Relaxed structures: ScHO2

The crystal structure of ScHO2 was changed from R-3m to P63/mmc, Pnma, P21/m or Cmc21. The composition was held, and the atoms and the lattice relaxed within each structure's symmetry.

ScHO2 (R-3m), unstable to distortion according to a learned potential, relaxed in r2SCAN+D3(BJ) (VASP):
{"group": "R-3m", "cell": {"a": 3.211, "c": 13.436}, "sites": [["H", "3b", 0, 0, 0.5], ["O", "6c", 0, 0, 0.4103], ["Sc", "3a", 0, 0, 0]]}

ScHO2 (R-3m), unstable to distortion according to a learned potential, relaxed in rev-vdW-DF2 (VASP):
{"group": "R-3m", "cell": {"a": 3.215, "c": 13.535}, "sites": [["H", "3b", 0, 0, 0.5], ["O", "6c", 0, 0, 0.4102], ["Sc", "3a", 0, 0, 0]]}

ScHO2 (P63/mmc), unstable to distortion according to a learned potential, relaxed in r2SCAN+D3(BJ) (VASP):
{"group": "P6_3/mmc", "cell": {"a": 3.209, "c": 8.969}, "sites": [["H", "2c", "1/3", "2/3", 0.25], ["O", "4f", "1/3", "2/3", 0.1156], ["Sc", "2a", 0, 0, 0]]}

ScHO2 (P63/mmc), unstable to distortion according to a learned potential, relaxed in rev-vdW-DF2 (VASP):
{"group": "P6_3/mmc", "cell": {"a": 3.213, "c": 9.035}, "sites": [["H", "2c", "1/3", "2/3", 0.25], ["O", "4f", "1/3", "2/3", 0.1153], ["Sc", "2a", 0, 0, 0]]}

ScHO2 (Pnma), relaxed in r2SCAN+D3(BJ) (VASP):
{"group": "Pnma", "cell": {"a": 10.288, "b": 3.211, "c": 4.743}, "sites": [["H", "4c", 0.0924, 0.25, 0.3893], ["O", "4c", 0.0596, 0.25, 0.193], ["O", "4c", 0.1936, 0.25, 0.6815], ["Sc", "4c", 0.1441, 0.75, 0.9287]]}

ScHO2 (Pnma), relaxed in rev-vdW-DF2 (VASP):
{"group": "Pnma", "cell": {"a": 10.313, "b": 3.216, "c": 4.77}, "sites": [["H", "4c", 0.0924, 0.25, 0.3901], ["O", "4c", 0.0595, 0.25, 0.1921], ["O", "4c", 0.1937, 0.25, 0.6817], ["Sc", "4c", 0.1442, 0.75, 0.9286]]}

ScHO2 (P21/m), relaxed in r2SCAN+D3(BJ) (VASP):
{"group": "P2_1/m", "cell": {"a": 4.107, "b": 3.334, "c": 5.547, "beta": 109.65}, "sites": [["H", "2e", 0.0069, 0.25, 0.4161], ["O", "2e", 0.2309, 0.25, 0.9419], ["O", "2e", 0.25, 0.25, 0.4379], ["Sc", "2e", 0.3333, 0.75, 0.1874]]}

ScHO2 (P21/m), relaxed in rev-vdW-DF2 (VASP):
{"group": "P2_1/m", "cell": {"a": 4.12, "b": 3.344, "c": 5.564, "beta": 109.78}, "sites": [["H", "2e", 0.0047, 0.25, 0.4157], ["O", "2e", 0.2312, 0.25, 0.9425], ["O", "2e", 0.2502, 0.25, 0.438], ["Sc", "2e", 0.3341, 0.75, 0.1871]]}

ScHO2 (Cmc21), relaxed in r2SCAN+D3(BJ) (VASP):
{"group": "Cmc2_1", "cell": {"a": 3.249, "b": 12.779, "c": 4.033}, "sites": [["H", "4a", 0, 0.0147, 0.9346], ["O", "4a", 0, 0.0679, 0.754], ["O", "4a", 0, 0.2858, 0.7507], ["Sc", "4a", 0, 0.3249, 0.2501]]}
